Relaxed structures: AgSbS2

A uniaxial stress strained AgSbS2 along [001]. Positive strain is tensile. The atoms and the rest of the lattice relaxed, so that the only stress is the imposed one.

AgSbS2 (C2/c), -1.5% uniaxial strain along [001], relaxed in r2SCAN (VASP):
{"group": "C2/c", "cell": {"a": 12.833, "b": 4.652, "c": 13.063, "beta": 98.52}, "sites": [["Ag", "4a", 0, 0, 0], ["Ag", "4e", 0, 0.4988, 0.75], ["S", "8f", 0.109, 0.3071, 0.9147], ["S", "8f", 0.1443, 0.1521, 0.1981], ["Sb", "8f", 0.2458, 0.025, 0.3739]]}

AgSbS2 (C2/c), -1.5% uniaxial strain along [001], relaxed in PBE (VASP):
{"group": "C2/c", "cell": {"a": 12.958, "b": 4.704, "c": 13.064, "beta": 98.67}, "sites": [["Ag", "4a", 0, 0, 0], ["Ag", "4e", 0, 0.4917, 0.25], ["S", "8f", 0.1089, 0.3058, 0.9151], ["S", "8f", 0.1445, 0.1528, 0.1972], ["Sb", "8f", 0.2463, 0.0253, 0.375]]}

AgSbS2 (C2/c), -0.75% uniaxial strain along [001], relaxed in r2SCAN (VASP):
{"group": "C2/c", "cell": {"a": 12.811, "b": 4.632, "c": 13.163, "beta": 98.56}, "sites": [["Ag", "4a", 0, 0, 0], ["Ag", "4e", 0, 0.4942, 0.75], ["S", "8f", 0.1089, 0.3075, 0.9146], ["S", "8f", 0.1441, 0.1523, 0.1986], ["Sb", "8f", 0.2456, 0.0259, 0.3733]]}

AgSbS2 (C2/c), -0.75% uniaxial strain along [001], relaxed in PBE (VASP):
{"group": "C2/c", "cell": {"a": 12.939, "b": 4.682, "c": 13.163, "beta": 98.69}, "sites": [["Ag", "4a", 0, 0, 0], ["Ag", "4e", 0, 0.4951, 0.25], ["S", "8f", 0.1087, 0.3064, 0.9149], ["S", "8f", 0.1444, 0.1527, 0.1976], ["Sb", "8f", 0.246, 0.0261, 0.3744]]}

AgSbS2 (C2/c), +0.75% uniaxial strain along [001], relaxed in r2SCAN (VASP):
{"group": "C2/c", "cell": {"a": 12.756, "b": 4.599, "c": 13.362, "beta": 98.6}, "sites": [["Ag", "4a", 0, 0, 0], ["Ag", "4e", 0, 0.4853, 0.75], ["S", "8f", 0.1085, 0.308, 0.9142], ["S", "8f", 0.1437, 0.1527, 0.1997], ["Sb", "8f", 0.2453, 0.0272, 0.372]]}

AgSbS2 (C2/c), +0.75% uniaxial strain along [001], relaxed in PBE (VASP):
{"group": "C2/c", "cell": {"a": 12.897, "b": 4.643, "c": 13.362, "beta": 98.65}, "sites": [["Ag", "4a", 0, 0, 0], ["Ag", "4e", 0, 0.4974, 0.75], ["S", "8f", 0.1081, 0.3077, 0.9145], ["S", "8f", 0.1442, 0.1524, 0.1986], ["Sb", "8f", 0.2453, 0.0274, 0.3729]]}

AgSbS2 (C2/c), +1.5% uniaxial strain along [001], relaxed in r2SCAN (VASP):
{"group": "C2/c", "cell": {"a": 12.73, "b": 4.583, "c": 13.461, "beta": 98.57}, "sites": [["Ag", "4a", 0, 0, 0], ["Ag", "4e", 0, 0.4809, 0.75], ["S", "8f", 0.1082, 0.3084, 0.9139], ["S", "8f", 0.1435, 0.1526, 0.2003], ["Sb", "8f", 0.2451, 0.0276, 0.3714]]}

AgSbS2 (C2/c), +1.5% uniaxial strain along [001], relaxed in PBE (VASP):
{"group": "C2/c", "cell": {"a": 12.878, "b": 4.625, "c": 13.461, "beta": 98.58}, "sites": [["Ag", "4a", 0, 0, 0], ["Ag", "4e", 0, 0.493, 0.75], ["S", "8f", 0.1078, 0.3082, 0.9142], ["S", "8f", 0.1441, 0.1526, 0.1992], ["Sb", "8f", 0.2449, 0.0283, 0.3722]]}

AgSbS2 (C2/c), +1.5% uniaxial strain along [001], other dimensions held, relaxed in r2SCAN (VASP):
{"group": "C2/c", "cell": {"a": 12.788, "b": 4.616, "c": 13.461, "beta": 98.72}, "sites": [["Ag", "4a", 0, 0, 0], ["Ag", "4e", 0, 0.4832, 0.75], ["S", "8f", 0.108, 0.3038, 0.9132], ["S", "8f", 0.144, 0.1564, 0.2001], ["Sb", "8f", 0.2447, 0.0283, 0.3711]]}

AgSbS2 (C2/c), +1.5% uniaxial strain along [001], other dimensions held, relaxed in PBE (VASP):
{"group": "C2/c", "cell": {"a": 12.923, "b": 4.662, "c": 13.461, "beta": 98.81}, "sites": [["Ag", "4a", 0, 0, 0], ["Ag", "4e", 0, 0.4953, 0.75], ["S", "8f", 0.1077, 0.3037, 0.9136], ["S", "8f", 0.1444, 0.156, 0.1989], ["Sb", "8f", 0.2447, 0.028, 0.372]]}
